NbSbF (R3m)

NbSbF was modelled from NbPCl (R3m; itself made from CrS2 by substitution) by replacing P by Sb, then replacing Cl by F.

Method
PBE+D3(BJ): plane-wave DFT (VASP), gave the structure

Computing times, on virtual CPUs of a shared server
Method | k-points | One run
PBE+D3(BJ) (VASP) | 13×13×13 | 3.3 min on 1 CPU
One run is the wall time to compute the 3-atom cell from scratch, at fixed geometry with those k-points, plus any analysis of its bands, orbitals and charges, which differs between methods.

The density of states is a broadened average over interpolated bands, and can be 20% or more from the value at the Fermi level itself. The Fermi velocity is from interpolated bands, which at times puts it 10 to 20% too low.

Properties
Method | Formation energy (eV/atom) | Volume per atom (Å³) | Density of states at E_F (states/eV per atom) | Mean Fermi velocity (10⁵ m/s)
PBE+D3(BJ) | −0.994 | 18.85 | 0.43 | 5.0

It has no band gap in PBE+D3(BJ), and the states at the Fermi level are mainly Nb d.

Stability
At 0 K, local-orbital optB88-vdW in the program SIESTA finds no imaginary vibration at the zone centre.

Structure
The crystal is trigonal (R3m). Its primitive cell in extended XYZ format, in Å:
3
Lattice="-1.5245 2.6405 0 1.5245 2.6405 0 -1.5245 -0.8802 -7.0225" pbc="T T T"
Sb 0 3.521 -2.045
F -1.525 0.88 -5.296
Nb 0 1.76 -6.704